Crystal record: TaV2CN2 (P3m1)

TaV2CN2 was modelled from TaNb2CN2 (P3m1; itself made from NbN by substitution) by replacing Nb by V.

The geometry is from PBE (VASP, 520 eV cutoff) under symmetry constraints. Values from the machine-learned potential MACE-MPA-0 follow a separate relaxation.

Computing times, on virtual CPUs of a shared server
Method | k-points | One run
PBE (VASP) | 15×15×5 | 1.9 min on 1 CPU
MACE-MPA-0 | n/a | under 1 s on 1 CPU
One run is the wall time to compute the 6-atom cell from scratch, at fixed geometry with those k-points, plus any analysis of its bands, orbitals and charges, which differs between methods.

The density of states is a broadened average over interpolated bands, and can be 20% or more from the value at the Fermi level itself. The formation energy's elemental references include diamond-cubic C.

data_TaV2CN2
_symmetry_space_group_name_H-M 'P3m1'
_symmetry_Int_Tables_number 156
_cell_length_a 2.862
_cell_length_b 2.862
_cell_length_c 8.192
_cell_angle_alpha 90
_cell_angle_beta 90
_cell_angle_gamma 120
loop_
_atom_site_label
_atom_site_fract_x
_atom_site_fract_y
_atom_site_fract_z
C1 0.3333 0.6667 0.3188
N1 0.3333 0.6667 0.9965
N2 0.3333 0.6667 0.6818
V1 0.6667 0.3333 0.1622
V2 0.6667 0.3333 0.8411
Ta1 0.6667 0.3333 0.4996

Property | PBE | MACE-MPA-0
Formation energy (eV/atom) | −0.798 | −0.668
Volume per atom (Å³) | 9.68 | 9.73
Bulk modulus (GPa) | n/a | 277
Density of states at E_F (states/eV per atom) | 0.53 | n/a

It has no band gap in PBE, and the states at the Fermi level are mainly V d.

At 0 K, MACE-MPA-0 finds no imaginary vibration in a supercell of 24 atoms.